Ca2Mg2CdO5 (Immm)

Ca2Mg2CdO5 was derived from Mg4CdO5 (Immm; itself made from MgO by substitution) by replacing 50% of the Mg by Ca in an ordered pattern.

We optimised the atoms and lattice with plane-wave PBEsol in VASP, keeping the symmetry. We then ran the hybrid HSE06 (VASP) on the result. For comparison we relaxed it with the machine-learned potential MACE-MPA-0.

Computing times, on virtual CPUs of a shared server
Method | k-points | One run
PBEsol (VASP) | 8×8×8 | not given
rSCAN (GPAW) | 8×8×8 | 22 min on 8 CPUs
HSE06 (VASP) | 5×5×5 | not given
MACE-MPA-0 | n/a | under 1 s on 1 CPU
One run is the wall time to compute the 10-atom cell from scratch, at fixed geometry with those k-points, plus any analysis of its bands, orbitals and charges, which differs between methods.

The HSE06 k-mesh misses a band edge, which was reached by a step of 0.11 eV along the PBEsol bands.

The crystal is orthorhombic (Immm). Its primitive cell in POSCAR format:
Ca2Mg2CdO5
1.0
-3.1761 0 0
0 4.5927 0
1.588 -2.2963 -8.1021
O Mg Ca Cd
5 2 2 1
Direct
0 0.5 0
0.3878 0.8878 0.7757
0.7902 0.2902 0.5803
0.2098 0.7098 0.4197
0.6122 0.1122 0.2243
0.2047 0.2047 0.4094
0.7953 0.7953 0.5906
0.6055 0.6055 0.2111
0.3945 0.3945 0.7889
0 0 0

Property | Method and value
Band gap (eV) | PBEsol gives 2.12, HSE06 gives 3.62
Formation energy (eV/atom) | PBEsol gives −2.512, MACE-MPA-0 gives −2.544
Volume per atom (Å³) | PBEsol gives 11.82, MACE-MPA-0 gives 12.23
Bulk modulus (GPa) | MACE-MPA-0 gives 123
Harmonic-mean electron mass (m_e) | PBEsol gives 0.332

In PBEsol the gap is indirect; the valence edge is mainly O p.

At 0 K, MACE-MPA-0 finds no imaginary vibration in a supercell of 80 atoms. Its PBEsol energy of mixing from Mg4CdO5 and Ca4CdO5 in the Immm structure is +38 meV/atom.